Relaxed structures: GaN

The amount of Al in GaN was varied, by putting it in place of one Ga atom in cells of 54, 32 and 16 atoms. In each cell the atoms and the lattice relaxed.

GaN (Fm-3m), relaxed in HISS:
{"group": "Fm-3m", "cell": {"a": 4.18}, "sites": [["Ga", "4a", 0, 0, 0], ["N", "4b", 0, 0, 0.5]]}

Al substituting for Ga in GaN (Fm-3m), 3.7% Al, relaxed in HSE06:
{"group": "Fm-3m", "cell": {"a": 12.609}, "sites": [["Al", "4a", 0, 0, 0], ["Ga", "24e", 0, 0, 0.3331], ["Ga", "32f", 0.1667, 0.1667, 0.3333], ["Ga", "48h", 0, 0.1663, 0.1663], ["N", "4b", 0, 0, 0.5], ["N", "24e", 0, 0, 0.1638], ["N", "32f", 0.1667, 0.1667, 0.1667], ["N", "48i", 0, 0.1666, 0.3334]]}

Al substituting for Ga in GaN (Fm-3m), 3.7% Al, relaxed in PBEsol:
{"group": "Fm-3m", "cell": {"a": 12.641}, "sites": [["Al", "4a", 0, 0, 0], ["Ga", "24e", 0, 0, 0.333], ["Ga", "32f", 0.1667, 0.1667, 0.3333], ["Ga", "48h", 0, 0.1664, 0.1664], ["N", "4b", 0, 0, 0.5], ["N", "24e", 0, 0, 0.1638], ["N", "32f", 0.1667, 0.1667, 0.1667], ["N", "48i", 0, 0.1667, 0.3333]]}

Al substituting for Ga in GaN (Fm-3m), 3.7% Al, relaxed in r2SCAN:
{"group": "Fm-3m", "cell": {"a": 12.633}, "sites": [["Al", "4a", 0, 0, 0], ["Ga", "24e", 0, 0, 0.3331], ["Ga", "32f", 0.1667, 0.1667, 0.3333], ["Ga", "48h", 0, 0.1663, 0.1663], ["N", "4b", 0, 0, 0.5], ["N", "24e", 0, 0, 0.1638], ["N", "32f", 0.1667, 0.1667, 0.1667], ["N", "48i", 0, 0.1666, 0.3334]]}

Al substituting for Ga in GaN (Fm-3m), 3.7% Al, relaxed in HISS:
{"group": "Fm-3m", "cell": {"a": 12.521}, "sites": [["Al", "4a", 0, 0, 0], ["Ga", "24e", 0, 0, 0.3331], ["Ga", "32f", 0.1667, 0.1667, 0.3333], ["Ga", "48h", 0, 0.1663, 0.1663], ["N", "4b", 0, 0, 0.5], ["N", "24e", 0, 0, 0.1641], ["N", "32f", 0.1667, 0.1667, 0.1667], ["N", "48i", 0, 0.1666, 0.3334]]}

Al substituting for Ga in GaN (Fm-3m), 6.25% Al, relaxed in HSE06:
{"group": "Im-3m", "cell": {"a": 8.398}, "sites": [["Al", "2a", 0, 0, 0], ["Ga", "6b", 0, 0, 0.5], ["Ga", "24h", 0, 0.2493, 0.2493], ["N", "8c", 0.25, 0.25, 0.25], ["N", "12d", 0, 0.25, 0.5], ["N", "12e", 0, 0, 0.2458]]}

Al substituting for Ga in GaN (Fm-3m), 6.25% Al, relaxed in PBEsol:
{"group": "Im-3m", "cell": {"a": 8.419}, "sites": [["Al", "2a", 0, 0, 0], ["Ga", "6b", 0, 0, 0.5], ["Ga", "24h", 0, 0.2494, 0.2494], ["N", "8c", 0.25, 0.25, 0.25], ["N", "12d", 0, 0.25, 0.5], ["N", "12e", 0, 0, 0.2457]]}

Al substituting for Ga in GaN (Fm-3m), 6.25% Al, relaxed in r2SCAN:
{"group": "Im-3m", "cell": {"a": 8.414}, "sites": [["Al", "2a", 0, 0, 0], ["Ga", "6b", 0, 0, 0.5], ["Ga", "24h", 0, 0.2494, 0.2494], ["N", "8c", 0.25, 0.25, 0.25], ["N", "12d", 0, 0.25, 0.5], ["N", "12e", 0, 0, 0.2457]]}

Al substituting for Ga in GaN (Fm-3m), 6.25% Al, relaxed in HISS:
{"group": "Im-3m", "cell": {"a": 8.34}, "sites": [["Al", "2a", 0, 0, 0], ["Ga", "6b", 0, 0, 0.5], ["Ga", "24h", 0, 0.2493, 0.2493], ["N", "8c", 0.25, 0.25, 0.25], ["N", "12d", 0, 0.25, 0.5], ["N", "12e", 0, 0, 0.2461]]}

Al substituting for Ga in GaN (Fm-3m), 12.5% Al, relaxed in HSE06:
{"group": "Fm-3m", "cell": {"a": 8.377}, "sites": [["Al", "4a", 0, 0, 0], ["Ga", "4b", 0, 0, 0.5], ["Ga", "24d", 0, 0.25, 0.25], ["N", "8c", 0.25, 0.25, 0.25], ["N", "24e", 0, 0, 0.2467]]}

Al substituting for Ga in GaN (Fm-3m), 12.5% Al, relaxed in PBEsol:
{"group": "Fm-3m", "cell": {"a": 8.4}, "sites": [["Al", "4a", 0, 0, 0], ["Ga", "4b", 0, 0, 0.5], ["Ga", "24d", 0, 0.25, 0.25], ["N", "8c", 0.25, 0.25, 0.25], ["N", "24e", 0, 0, 0.2465]]}

Al substituting for Ga in GaN (Fm-3m), 12.5% Al, relaxed in r2SCAN:
{"group": "Fm-3m", "cell": {"a": 8.393}, "sites": [["Al", "4a", 0, 0, 0], ["Ga", "4b", 0, 0, 0.5], ["Ga", "24d", 0, 0.25, 0.25], ["N", "8c", 0.25, 0.25, 0.25], ["N", "24e", 0, 0, 0.2466]]}

Al substituting for Ga in GaN (Fm-3m), 12.5% Al, relaxed in HISS:
{"group": "Fm-3m", "cell": {"a": 8.321}, "sites": [["Al", "4a", 0, 0, 0], ["Ga", "4b", 0, 0, 0.5], ["Ga", "24d", 0, 0.25, 0.25], ["N", "8c", 0.25, 0.25, 0.25], ["N", "24e", 0, 0, 0.247]]}
